Relaxed structures from a DFT study of F on S's site in HfS2 (P-3m1)

They can include metastable forms and reference structures, such as a clean host or a free molecule. Learned potentials proposed many of the starting structures, and made any amorphous part.

A periodic cell (FHf18S35, charge +1), relaxed in r2SCAN+rVV10:
54
Lattice="10.8913 0 0 5.4457 9.4321 0 0 0 11.7602" pbc="T T T"
Hf 3.638 0.005 0.007
Hf 7.261 0.003 0.005
Hf 10.898 6.305 0.015
Hf 5.455 3.132 0.088
Hf 7.28 6.303 0.101
Hf 14.515 6.305 0.092
F 10.883 2.094 0.774
S 3.575 2.112 1.447
S 7.333 2.107 1.444
S 9.099 5.177 1.439
S 12.693 5.184 1.445
S 7.215 8.44 1.436
S 10.892 8.392 1.445
S 14.571 8.445 1.441
S 5.449 5.242 1.49
S 1.82 1.052 4.459
S 5.451 1.051 4.456
S 9.082 1.054 4.457
S 3.634 4.194 4.456
S 7.267 4.196 4.457
S 10.896 4.193 4.456
S 5.451 7.341 4.457
S 9.081 7.338 4.455
S 12.711 7.339 4.454
Hf 0.003 0.002 5.89
Hf 3.635 0.002 5.887
Hf 7.264 0.001 5.886
Hf 1.82 3.149 5.889
Hf 5.45 3.148 5.885
Hf 9.079 3.146 5.89
Hf 3.634 6.291 5.883
Hf 7.267 6.291 5.887
Hf 10.896 6.29 5.885
S 3.635 2.098 7.316
S 7.265 2.098 7.317
S 10.896 2.099 7.318
S 5.449 5.244 7.316
S 9.081 5.244 7.317
S 12.711 5.244 7.317
S 7.266 8.387 7.317
S 10.898 8.387 7.316
S 14.526 8.384 7.316
S 1.835 1.049 10.313
S 9.058 1.04 10.307
S 10.902 4.214 10.322
S 5.448 1.079 10.369
S 3.654 4.208 10.359
S 7.243 4.211 10.358
S 5.451 7.314 10.36
S 9.06 7.33 10.375
S 12.733 7.325 10.372
Hf 1.877 3.179 11.673
Hf 9.037 3.177 11.671
Hf 5.451 9.389 11.667

A periodic cell (FHf18S35, charge +1), relaxed in r2SCAN+rVV10:
54
Lattice="10.8913 0 0 5.4457 9.4321 0 0 0 11.7602" pbc="T T T"
Hf 10.892 6.275 0.015
Hf 9.077 9.424 0.016
Hf 5.486 3.122 0.076
Hf 7.279 6.287 0.089
Hf 14.532 6.317 0.072
F 10.767 2.012 0.805
S 3.571 2.117 1.423
S 7.319 2.082 1.447
S 9.098 5.168 1.438
S 12.714 5.165 1.421
S 7.21 8.428 1.434
S 10.891 8.373 1.44
S 14.55 8.424 1.44
S 5.449 5.232 1.478
S 1.827 1.037 4.463
S 5.455 1.034 4.457
S 9.088 1.037 4.46
S 3.641 4.18 4.458
S 7.274 4.181 4.46
S 10.902 4.177 4.46
S 5.459 7.327 4.461
S 9.086 7.324 4.46
S 12.716 7.324 4.457
Hf 1.827 3.134 5.89
Hf 5.458 3.131 5.887
Hf 9.088 3.132 5.893
Hf 3.641 6.277 5.885
Hf 7.273 6.276 5.892
Hf 10.903 6.276 5.888
Hf 5.455 9.422 5.893
Hf 9.087 9.418 5.891
Hf 12.716 9.421 5.89
S 3.639 2.085 7.319
S 7.27 2.083 7.319
S 10.904 2.085 7.321
S 5.455 5.227 7.318
S 9.088 5.227 7.322
S 12.718 5.229 7.319
S 7.271 8.372 7.321
S 10.903 8.371 7.32
S 14.532 8.373 7.318
S 1.817 1.041 10.326
S 9.041 1.023 10.291
S 3.691 4.217 10.309
S 10.893 4.179 10.331
S 5.438 1.062 10.36
S 7.256 4.189 10.359
S 5.453 7.316 10.354
S 9.062 7.318 10.373
S 12.725 7.308 10.359
Hf 1.948 3.211 11.607
Hf 9.051 3.124 11.701
Hf 5.434 9.397 11.685
Hf 12.692 9.407 11.745

A periodic cell (FHf36S71, charge +1), relaxed in r2SCAN+rVV10:
108
Lattice="10.8913 -6.2881 -5.8801 0 12.5762 -5.8801 10.8913 6.2881 5.8801" pbc="T T T"
S 10.891 -2.083 -7.352
S 9.069 1.045 -7.295
S 12.716 1.045 -7.295
S 7.264 4.189 -7.3
S 10.892 4.193 -7.301
S 14.519 4.19 -7.3
S 5.443 7.343 -7.3
S 9.08 7.34 -7.307
S 12.704 7.341 -7.307
S 16.339 7.343 -7.299
S 3.623 10.478 -7.295
S 7.259 10.482 -7.301
S 10.891 10.477 -7.307
S 14.523 10.482 -7.301
S 18.16 10.477 -7.296
Hf 10.893 -0.001 -5.888
Hf 5.443 3.149 -5.871
Hf 9.082 3.15 -5.867
Hf 12.7 3.15 -5.867
Hf 16.34 3.15 -5.871
Hf 3.632 6.285 -5.871
Hf 7.264 6.291 -5.874
Hf 10.892 6.293 -5.866
Hf 14.519 6.291 -5.873
Hf 18.15 6.285 -5.87
Hf 5.452 9.436 -5.866
Hf 9.079 9.432 -5.866
Hf 12.704 9.432 -5.866
Hf 16.33 9.437 -5.866
Hf 7.262 12.569 -5.867
Hf 10.892 12.574 -5.875
Hf 14.521 12.569 -5.866
Hf 7.26 0.023 -5.841
Hf 14.525 0.025 -5.839
Hf 1.833 9.421 -5.842
Hf 19.95 9.421 -5.841
F 10.884 -4.197 -5.117
S 9.1 -1.117 -4.462
S 12.685 -1.118 -4.463
S 1.766 11.585 -4.462
S 20.016 11.584 -4.461
S 7.266 2.098 -4.426
S 10.891 2.077 -4.439
S 14.517 2.098 -4.425
S 5.447 5.242 -4.439
S 9.076 5.242 -4.437
S 12.707 5.241 -4.436
S 16.336 5.242 -4.438
S 3.633 8.389 -4.425
S 7.262 8.384 -4.437
S 10.891 8.385 -4.432
S 14.521 8.384 -4.436
S 18.149 8.389 -4.425
S 5.429 11.539 -4.439
S 9.078 11.529 -4.436
S 12.706 11.529 -4.436
S 16.354 11.539 -4.439
S 1.826 1.044 -1.474
S 19.955 1.042 -1.475
S 9.072 1.049 -1.42
S 12.712 1.049 -1.42
S 5.448 1.059 -1.415
S 16.336 1.058 -1.416
S 3.635 4.194 -1.439
S 7.244 4.189 -1.413
S 10.893 4.191 -1.426
S 14.539 4.189 -1.414
S 18.151 4.193 -1.438
S 5.432 7.325 -1.413
S 9.071 7.334 -1.423
S 12.713 7.335 -1.423
S 16.351 7.324 -1.413
S 7.259 10.483 -1.425
S 10.892 10.488 -1.423
S 14.524 10.484 -1.426
S 9.081 13.643 -1.413
S 12.702 13.644 -1.413
S 10.891 16.768 -1.438
Hf 1.864 3.174 -0.11
Hf 19.923 3.169 -0.103
Hf 3.628 0.003 -0.008
Hf 18.155 0.002 -0.008
Hf 5.468 3.136 0.039
Hf 9.083 3.146 0.009
Hf 12.703 3.146 0.009
Hf 16.317 3.136 0.038
Hf 7.262 6.291 0.018
Hf 10.892 6.292 0.006
Hf 14.521 6.29 0.017
Hf 9.079 9.432 0.006
Hf 12.706 9.433 0.006
Hf 10.892 12.576 0.018
S 3.557 2.114 1.417
S 10.893 2.095 1.441
S 18.224 2.11 1.42
S 9.078 5.239 1.441
S 12.706 5.239 1.442
S 7.26 8.388 1.442
S 10.892 8.385 1.438
S 14.523 8.386 1.442
S 9.075 11.529 1.442
S 12.709 11.529 1.442
S 7.26 2.092 1.454
S 14.524 2.092 1.455
S 5.44 5.237 1.455
S 16.344 5.237 1.454
S 10.892 14.681 1.454
Hf 10.89 6.239 5.776

A periodic cell (FHf18S35, charge +1), relaxed in HSE06:
54
Lattice="10.8913 0 0 5.4457 9.4321 0 0 0 11.7602" pbc="T T T"
Hf 7.268 0.006 0.005
Hf 10.897 6.298 0.01
Hf 9.089 9.43 0.007
Hf 5.455 3.133 0.089
Hf 7.28 6.304 0.101
Hf 14.514 6.307 0.094
F 10.884 2.094 0.789
S 3.565 2.109 1.444
S 7.337 2.108 1.448
S 9.102 5.175 1.443
S 12.688 5.185 1.45
S 7.215 8.447 1.441
S 10.902 8.387 1.443
S 14.569 8.447 1.449
S 5.45 5.244 1.492
S 1.815 1.053 4.447
S 5.45 1.053 4.449
S 9.087 1.055 4.449
S 10.897 4.187 4.45
S 3.635 4.194 4.455
S 7.265 4.194 4.456
S 5.452 7.341 4.455
S 9.077 7.341 4.452
S 12.713 7.34 4.451
Hf 0.005 0.003 5.889
Hf 3.634 0.007 5.885
Hf 7.263 0.005 5.883
Hf 1.822 3.144 5.89
Hf 5.45 3.146 5.889
Hf 9.078 3.146 5.891
Hf 3.637 6.291 5.886
Hf 7.265 6.289 5.889
Hf 10.895 6.289 5.882
S 3.635 2.098 7.324
S 7.266 2.098 7.323
S 10.895 2.099 7.322
S 5.449 5.241 7.323
S 9.082 5.244 7.321
S 12.71 5.242 7.318
S 7.268 8.388 7.321
S 10.895 8.387 7.317
S 14.525 8.389 7.319
S 1.834 1.049 10.317
S 9.063 1.045 10.301
S 10.894 4.209 10.312
S 5.452 1.078 10.366
S 3.655 4.211 10.357
S 7.244 4.212 10.358
S 5.45 7.314 10.357
S 9.061 7.325 10.368
S 12.731 7.327 10.368
Hf 1.87 3.185 11.671
Hf 9.038 3.174 11.672
Hf 5.445 9.389 11.67

A periodic cell (FHf18S35, net moment 1 μB), relaxed in HSE06:
54
Lattice="10.8913 0 0 5.4457 9.4321 0 0 0 11.7602" pbc="T T T"
Hf 10.899 6.3 0.007
Hf 9.099 9.426 0.005
Hf 12.702 9.431 0.002
Hf 5.452 3.143 0.069
Hf 7.268 6.298 0.072
Hf 14.523 6.299 0.072
F 10.887 2.073 0.786
S 3.573 2.097 1.438
S 7.338 2.102 1.448
S 9.092 5.167 1.43
S 12.686 5.176 1.438
S 7.214 8.43 1.432
S 14.573 8.438 1.448
S 5.453 5.236 1.5
S 10.899 8.378 1.453
S 1.812 1.057 4.449
S 9.091 1.058 4.447
S 10.896 4.188 4.447
S 5.452 1.055 4.453
S 3.631 4.195 4.457
S 7.271 4.195 4.457
S 5.452 7.345 4.457
S 9.079 7.34 4.454
S 12.714 7.339 4.453
Hf 0.004 0.006 5.892
Hf 3.631 0.007 5.882
Hf 7.271 0.007 5.88
Hf 1.818 3.148 5.891
Hf 9.084 3.146 5.89
Hf 5.451 3.151 5.885
Hf 3.638 6.291 5.886
Hf 7.264 6.29 5.887
Hf 10.897 6.286 5.882
S 3.635 2.101 7.317
S 7.266 2.1 7.315
S 10.897 2.1 7.325
S 5.45 5.243 7.32
S 9.081 5.244 7.318
S 12.713 5.244 7.318
S 7.266 8.389 7.317
S 10.898 8.389 7.307
S 14.527 8.387 7.316
S 1.845 1.05 10.31
S 9.056 1.042 10.295
S 5.449 1.079 10.341
S 3.653 4.213 10.323
S 7.244 4.215 10.325
S 10.902 4.21 10.313
S 5.447 7.33 10.337
S 12.728 7.331 10.345
S 9.07 7.336 10.352
Hf 1.887 3.183 11.668
Hf 9.017 3.175 11.657
Hf 5.445 9.394 11.667

A periodic cell (FHf18S35, charge +1), relaxed in DD-RSH-CAM:
54
Lattice="10.8913 0 0 5.4457 9.4321 0 0 0 11.7602" pbc="T T T"
Hf 7.269 0.006 0.005
Hf 10.897 6.296 0.01
Hf 9.088 9.43 0.007
Hf 5.455 3.134 0.093
Hf 7.28 6.305 0.105
Hf 14.514 6.308 0.098
F 10.884 2.094 0.769
S 3.562 2.109 1.448
S 9.103 5.172 1.448
S 7.214 8.449 1.446
S 10.902 8.386 1.447
S 7.34 2.109 1.452
S 5.45 5.245 1.501
S 12.687 5.183 1.455
S 14.571 8.45 1.454
S 1.816 1.053 4.443
S 5.45 1.053 4.446
S 9.086 1.055 4.445
S 10.897 4.187 4.445
S 5.452 7.341 4.45
S 9.078 7.34 4.448
S 12.713 7.339 4.446
S 3.635 4.194 4.451
S 7.265 4.194 4.451
Hf 0.005 0.003 5.889
Hf 3.633 0.007 5.885
Hf 7.264 0.004 5.884
Hf 1.821 3.144 5.89
Hf 5.45 3.146 5.889
Hf 9.079 3.146 5.891
Hf 3.637 6.292 5.886
Hf 7.266 6.29 5.889
Hf 10.895 6.289 5.882
S 3.635 2.099 7.329
S 7.266 2.098 7.327
S 10.895 2.099 7.327
S 5.449 5.241 7.328
S 9.083 5.244 7.326
S 12.71 5.242 7.323
S 7.268 8.388 7.326
S 10.896 8.387 7.322
S 14.525 8.389 7.324
S 1.835 1.048 10.308
S 9.062 1.045 10.292
S 10.894 4.211 10.303
S 5.452 1.079 10.363
S 3.653 4.21 10.357
S 7.246 4.211 10.358
S 5.45 7.316 10.357
S 9.06 7.324 10.364
S 12.732 7.326 10.365
Hf 1.865 3.183 11.671
Hf 9.043 3.171 11.671
Hf 5.445 9.395 11.67

A periodic cell (FHf18S35, net moment 1 μB), relaxed in DD-RSH-CAM:
54
Lattice="10.8913 0 0 5.4457 9.4321 0 0 0 11.7602" pbc="T T T"
Hf 10.899 6.299 0.008
Hf 9.098 9.426 0.005
Hf 12.703 9.431 0.002
Hf 5.452 3.143 0.073
Hf 7.268 6.299 0.075
Hf 14.523 6.3 0.076
F 10.887 2.073 0.766
S 3.57 2.097 1.442
S 9.094 5.165 1.435
S 12.685 5.174 1.443
S 7.212 8.432 1.437
S 7.341 2.102 1.452
S 5.453 5.236 1.509
S 10.899 8.378 1.457
S 14.576 8.441 1.453
S 1.812 1.057 4.445
S 5.452 1.055 4.449
S 9.09 1.058 4.442
S 10.896 4.188 4.442
S 9.079 7.339 4.45
S 12.714 7.339 4.448
S 3.631 4.195 4.453
S 7.271 4.195 4.452
S 5.451 7.345 4.453
Hf 0.004 0.006 5.892
Hf 3.631 0.007 5.882
Hf 7.272 0.006 5.88
Hf 1.817 3.148 5.891
Hf 9.084 3.146 5.89
Hf 5.451 3.152 5.885
Hf 3.638 6.291 5.886
Hf 7.264 6.291 5.887
Hf 10.897 6.285 5.882
S 3.635 2.102 7.321
S 7.267 2.1 7.32
S 10.897 2.1 7.33
S 5.45 5.244 7.325
S 9.081 5.244 7.323
S 12.713 5.245 7.323
S 7.266 8.389 7.322
S 10.898 8.388 7.312
S 14.527 8.387 7.322
S 1.847 1.049 10.301
S 9.054 1.041 10.287
S 5.449 1.08 10.338
S 3.651 4.212 10.323
S 7.246 4.214 10.325
S 10.902 4.212 10.304
S 5.447 7.332 10.336
S 9.069 7.334 10.349
S 12.728 7.33 10.341
Hf 1.882 3.18 11.668
Hf 9.022 3.172 11.657
Hf 5.445 9.4 11.667
